Relaxed structures: In2GaAlP4

One point defect at a time was put into In2GaAlP4: P vacancy (site 5 of 8); P vacancy (site 7 of 8); P-on-Ga antisite (site 1 of 2). The perfect cell has 32 atoms. Its lattice was held, and the atoms relaxed.

In2GaAlP4 (Cm), relaxed in PBEsol:
{"group": "Cm", "cell": {"a": 26.219, "b": 4.001, "c": 6.941, "beta": 95.09}, "sites": [["Al", "2a", 0.1267, 0.5, 0.8755], ["Al", "2a", 0.372, 0.5, 0.6301], ["Ga", "2a", 0.0035, 0, 0.9937], ["Ga", "2a", 0.2486, 0, 0.7519], ["In", "2a", 0.1233, 0, 0.3771], ["In", "2a", 0.2518, 0.5, 0.2535], ["In", "2a", 0.3786, 0, 0.1171], ["In", "2a", 0.4961, 0, 0.5061], ["P", "2a", 0.0268, 0, 0.3295], ["P", "2a", 0.0354, 0.5, 0.8552], ["P", "2a", 0.1555, 0.5, 0.2063], ["P", "2a", 0.1572, 0, 0.7325], ["P", "2a", 0.2805, 0.5, 0.6136], ["P", "2a", 0.2822, 0, 0.077], ["P", "2a", 0.3989, 0, 0.4819], ["P", "2a", 0.4129, 0.5, 0.9491]]}

A neutral P vacancy (site 5 of 8) in In2GaAlP4 (Cm), 32-atom cell, spin-polarized, relaxed in PBEsol:
31
Lattice="0 8.0026 0 0.6129 4.0013 -6.9142 -13.1096 -2.0006 0.0061" pbc="T T T"
Ga 0.537 4.002 -6.911
P -10.214 5.986 -6.567
P -10.226 10.015 -6.554
Ga 0.567 7.99 -6.489
Al -2.816 6.028 -6.134
Al -2.811 9.982 -6.117
P -0.437 5.968 -5.9
P -0.421 10.025 -5.888
Ga -6.046 4.008 -5.195
Ga -6.092 7.992 -5.201
P -3.631 4.008 -5.113
P -3.698 8 -5.065
Al -9.408 2.001 -4.32
P -7.005 2.008 -4.251
Al -9.483 5.983 -4.295
P -7.046 5.988 -4.233
In 0.187 2.219 -3.356
In 0.128 5.761 -3.37
P -10.362 3.951 -3.321
P -10.309 8.03 -3.318
In -2.492 4.037 -2.752
In -3.02 8.017 -2.58
P -0.506 7.999 -2.305
In -6.347 2.05 -1.789
In -6.357 5.96 -1.776
P -3.817 2.152 -1.538
P -3.829 5.891 -1.518
In -9.781 -0.02 -0.831
In -9.866 4.016 -0.832
P -7.242 0.009 -0.573
P -7.355 3.997 -0.55

A neutral P vacancy (site 7 of 8) in In2GaAlP4 (Cm), 32-atom cell, spin-polarized, relaxed in PBEsol:
31
Lattice="0 8.0026 0 0.6129 4.0013 -6.9142 -13.1096 -2.0006 0.0061" pbc="T T T"
Ga 0.573 3.982 -6.888
Ga 0.505 8.016 -6.889
P -10.244 5.998 -6.6
P -10.144 10.01 -6.615
Al -2.769 10.001 -6.092
P -0.376 5.989 -5.909
P -0.381 10.011 -5.897
Al -2.71 5.99 -5.67
Ga -6.086 4.02 -5.28
Ga -6.089 7.988 -5.263
P -3.704 3.959 -5.045
P -3.694 8.03 -5.031
Al -9.352 2.011 -4.361
Al -9.4 5.987 -4.374
P -6.934 2.008 -4.274
P -7.001 5.996 -4.246
In -12.726 8.003 -3.452
In 0.267 5.982 -3.415
P -10.185 8.008 -3.359
P -10.253 3.99 -3.35
In -3.305 3.755 -2.47
In -3.246 8.234 -2.446
P -0.713 3.937 -2.256
P -0.658 8.043 -2.254
In -5.886 2.039 -1.879
In -6.453 6.017 -1.73
P -3.947 6 -1.454
In -9.748 0.047 -0.857
In -9.763 3.961 -0.853
P -7.209 0.151 -0.65
P -7.226 3.893 -0.631

A neutral P-on-Ga antisite (site 1 of 2) in In2GaAlP4 (Cm), 32-atom cell, relaxed in PBEsol:
32
Lattice="0 8.0026 0 0.6129 4.0013 -6.9142 -13.1096 -2.0006 0.0061" pbc="T T T"
Ga 0.533 8.002 -6.898
P 0.441 4.005 -6.829
P -10.237 6.002 -6.553
P -10.384 10.004 -6.562
Al -2.771 6.005 -6.059
Al -2.758 10.001 -6.055
P -0.364 6.03 -5.919
P -0.353 9.977 -5.917
Ga -6.05 3.996 -5.199
Ga -6.044 8.009 -5.195
P -3.657 3.998 -5.072
P -3.648 8.006 -5.049
Al -9.404 2.003 -4.352
Al -9.342 6 -4.356
P -7.007 2.001 -4.256
P -6.96 6.001 -4.242
In -12.682 4.008 -3.506
In -12.673 7.993 -3.504
P -10.158 4.011 -3.331
P -10.151 7.993 -3.33
In -2.997 3.994 -2.609
In -2.973 8.011 -2.583
P -0.489 3.997 -2.306
P -0.45 8.003 -2.211
In -6.485 2 -1.752
In -6.435 6.001 -1.75
P -3.97 2.003 -1.424
P -3.933 6 -1.423
In -9.884 -0.005 -0.807
In -9.884 4.007 -0.809
P -7.374 -0.017 -0.526
P -7.374 4.017 -0.522
